Relaxed structures: OsO2

Hydrostatic pressure was applied to OsO2. The atoms and the lattice relaxed at each pressure.

OsO2 (P42/mnm), relaxed in LDA (GPAW):
{"group": "P4_2/mnm", "cell": {"a": 4.392, "c": 3.143}, "sites": [["O", "4f", 0.1912, 0.8088, 0.5], ["Os", "2a", 0, 0, 0]]}

OsO2 (P42/mnm), relaxed in PBE (SIESTA):
{"group": "P4_2/mnm", "cell": {"a": 4.502, "c": 3.212}, "sites": [["O", "4f", 0.1917, 0.8083, 0.5], ["Os", "2a", 0, 0, 0]]}

OsO2 (P42/mnm), at 5 GPa, relaxed in PBEsol (our DFT code):
{"group": "P4_2/mnm", "cell": {"a": 4.425, "c": 3.173}, "sites": [["O", "4f", 0.191, 0.809, 0.5], ["Os", "2a", 0, 0, 0]]}

OsO2 (P42/mnm), at 5 GPa, relaxed in LDA (GPAW):
{"group": "P4_2/mnm", "cell": {"a": 4.365, "c": 3.135}, "sites": [["O", "4f", 0.191, 0.809, 0.5], ["Os", "2a", 0, 0, 0]]}

OsO2 (P42/mnm), at 5 GPa, relaxed in PBE (SIESTA):
{"group": "P4_2/mnm", "cell": {"a": 4.47, "c": 3.202}, "sites": [["O", "4f", 0.1915, 0.8085, 0.5], ["Os", "2a", 0, 0, 0]]}

OsO2 (P42/mnm), at 10 GPa, relaxed in PBEsol (our DFT code):
{"group": "P4_2/mnm", "cell": {"a": 4.397, "c": 3.165}, "sites": [["O", "4f", 0.1907, 0.8093, 0.5], ["Os", "2a", 0, 0, 0]]}

OsO2 (P42/mnm), at 10 GPa, relaxed in LDA (GPAW):
{"group": "P4_2/mnm", "cell": {"a": 4.339, "c": 3.128}, "sites": [["O", "4f", 0.1907, 0.8093, 0.5], ["Os", "2a", 0, 0, 0]]}

OsO2 (P42/mnm), at 10 GPa, relaxed in r2SCAN (our DFT code):
{"group": "P4_2/mnm", "cell": {"a": 4.411, "c": 3.176}, "sites": [["O", "4f", 0.1914, 0.8086, 0.5], ["Os", "2a", 0, 0, 0]]}

OsO2 (P42/mnm), at 10 GPa, relaxed in PBE (SIESTA):
{"group": "P4_2/mnm", "cell": {"a": 4.44, "c": 3.194}, "sites": [["O", "4f", 0.1912, 0.8088, 0.5], ["Os", "2a", 0, 0, 0]]}

OsO2 (P42/mnm), at 15 GPa, relaxed in PBEsol (our DFT code):
{"group": "P4_2/mnm", "cell": {"a": 4.371, "c": 3.159}, "sites": [["O", "4f", 0.1904, 0.8096, 0.5], ["Os", "2a", 0, 0, 0]]}

OsO2 (P42/mnm), at 15 GPa, relaxed in LDA (GPAW):
{"group": "P4_2/mnm", "cell": {"a": 4.315, "c": 3.122}, "sites": [["O", "4f", 0.1905, 0.8095, 0.5], ["Os", "2a", 0, 0, 0]]}

OsO2 (P42/mnm), at 15 GPa, relaxed in PBE (SIESTA):
{"group": "P4_2/mnm", "cell": {"a": 4.412, "c": 3.186}, "sites": [["O", "4f", 0.1909, 0.8091, 0.5], ["Os", "2a", 0, 0, 0]]}
